Relaxed structures: WMoO6

In WMoO6, every W atom was replaced by S, Cr, Te or Re. Each began in the structure of WMoO6, and the atoms and the lattice relaxed within its symmetry.

CrMoO6 (P4212), held on the lattice of WMoO6, relaxed in LDA (doubtful):
{"group": "P42_12", "cell": {"a": 5.135, "c": 7.838}, "sites": [["Cr", "2c", 0, 0.5, 0.4649], ["Mo", "2c", 0, 0.5, 0.9563], ["O", "2c", 0, 0.5, 0.263], ["O", "2c", 0, 0.5, 0.7406], ["O", "4e", 0.2001, 0.2001, 0], ["O", "4f", 0.2494, 0.7506, 0.5]]}
